Relaxed structures: Ru2Si3

Shear strain was applied to Ru2Si3 between [001] and [100]. The strain is the decrease of the right angle between them, in hundredths of a radian. Only the atoms relaxed in the strained cells.

Ru2Si3 (Pbcn), relaxed in PBEsol (GPAW):
{"group": "Pbcn", "cell": {"a": 11.038, "b": 8.951, "c": 5.524}, "sites": [["Ru", "4c", 0, 0.041, 0.25], ["Ru", "4c", 0, 0.425, 0.75], ["Ru", "8d", 0.2461, 0.1874, 0.2641], ["Si", "8d", 0.0734, 0.2075, 0.5555], ["Si", "8d", 0.1303, 0.3929, 0.1059], ["Si", "8d", 0.1803, 0.0631, 0.9133]]}

Ru2Si3 (Pbcn), +1.8% shear strain between [001] and [100], relaxed in PBEsol (GPAW):
{"group": "P2/c", "cell": {"a": 11.039, "b": 8.951, "c": 5.525, "beta": 91.03}, "sites": [["Ru", "2e", 0, 0.0413, 0.75], ["Ru", "2e", 0, 0.4251, 0.25], ["Ru", "2f", 0.5, 0.075, 0.75], ["Ru", "2f", 0.5, 0.4593, 0.25], ["Ru", "4g", 0.2462, 0.1866, 0.7362], ["Ru", "4g", 0.2539, 0.312, 0.236], ["Si", "4g", 0.0742, 0.2072, 0.4439], ["Si", "4g", 0.1293, 0.3909, 0.8943], ["Si", "4g", 0.1791, 0.0634, 0.0857], ["Si", "4g", 0.3186, 0.4372, 0.5883], ["Si", "4g", 0.3685, 0.1048, 0.3941], ["Si", "4g", 0.4276, 0.292, 0.9454]]}

Ru2Si3 (Pbcn), +3.6% shear strain between [001] and [100], relaxed in PBEsol (GPAW):
{"group": "P2/c", "cell": {"a": 11.04, "b": 8.951, "c": 5.525, "beta": 92.06}, "sites": [["Ru", "2e", 0, 0.0416, 0.75], ["Ru", "2e", 0, 0.4251, 0.25], ["Ru", "2f", 0.5, 0.075, 0.75], ["Ru", "2f", 0.5, 0.4597, 0.25], ["Ru", "4g", 0.2463, 0.1859, 0.7368], ["Ru", "4g", 0.2538, 0.3113, 0.2363], ["Si", "4g", 0.075, 0.2067, 0.443], ["Si", "4g", 0.1279, 0.3885, 0.8945], ["Si", "4g", 0.1783, 0.0635, 0.0849], ["Si", "4g", 0.3171, 0.4376, 0.5902], ["Si", "4g", 0.3676, 0.103, 0.3938], ["Si", "4g", 0.4286, 0.2918, 0.9458]]}

Ru2Si3 (Pbcn), +5.4% shear strain between [001] and [100], relaxed in PBEsol (GPAW):
{"group": "P2/c", "cell": {"a": 11.043, "b": 8.951, "c": 5.526, "beta": 93.09}, "sites": [["Ru", "2e", 0, 0.0419, 0.75], ["Ru", "2e", 0, 0.4253, 0.25], ["Ru", "2f", 0.5, 0.075, 0.75], ["Ru", "2f", 0.5, 0.4601, 0.25], ["Ru", "4g", 0.2464, 0.1852, 0.7379], ["Ru", "4g", 0.2538, 0.3107, 0.2371], ["Si", "4g", 0.0756, 0.2062, 0.4422], ["Si", "4g", 0.1266, 0.3861, 0.8947], ["Si", "4g", 0.1775, 0.0637, 0.0846], ["Si", "4g", 0.3155, 0.438, 0.5926], ["Si", "4g", 0.3666, 0.101, 0.3936], ["Si", "4g", 0.4298, 0.2916, 0.9462]]}
